Relaxed structures: Ga2AlP3

Films of Ga2AlP3 with (010) faces were cut to different thicknesses. Each has the bulk's composition, and bare surfaces. Indices refer to the conventional cell of the ordered crystal (Imm2). On the cubic axes of the simpler crystal in which Al and Ga aren't told apart, (010) is of the type {110}. The in-plane lattice was held at the bulk's, and all atoms relaxed.

The (010) surface of Ga2AlP3 (Imm2), 5.8 Å film, relaxed in PBE:
6
Lattice="3.8968 0.0003 0 -0.0015 5.5004 0 0 0 16.8972" pbc="T T F"
P 1.948 1.384 6.31
Ga 0 0.207 6.866
Al 1.948 2.522 8.449
P -0.001 3.922 8.449
Ga 0 0.207 10.032
P 1.948 1.384 10.587

The (010) surface of Ga2AlP3 (Imm2), 11.7 Å film, relaxed in PBE:
12
Lattice="3.8968 0.0003 0 -0.0015 5.5004 0 0 0 22.7393" pbc="T T F"
P 1.948 1.43 6.311
Ga 0 0.303 6.957
Al 1.948 2.651 8.356
P -0.001 4.016 8.477
P 1.948 1.308 10.354
Ga -0.002 5.42 10.438
Ga 1.948 2.67 12.301
P -0.001 4.058 12.385
P 1.948 1.266 14.262
Al -0.002 5.401 14.384
Ga 1.947 3.053 15.783
P -0.001 4.18 16.428

The (010) surface of Ga2AlP3 (Imm2), 17.5 Å film, relaxed in PBE:
18
Lattice="3.8968 0.0003 0 -0.0015 5.5004 0 0 0 28.5814" pbc="T T F"
P 1.948 1.459 6.314
Ga 0 0.329 6.952
Al 1.948 2.674 8.363
P -0.001 4.04 8.47
P 1.948 1.338 10.367
Ga -0.002 5.45 10.422
Ga 1.948 2.692 12.331
P -0.001 4.071 12.356
P 1.948 1.321 14.291
Al -0.002 5.455 14.291
P -0.001 4.071 16.225
Ga 1.948 2.692 16.251
P 1.948 1.338 18.214
Ga -0.002 5.45 18.159
P -0.001 4.04 20.112
Al 1.948 2.674 20.218
Ga 0 0.329 21.63
P 1.948 1.459 22.267
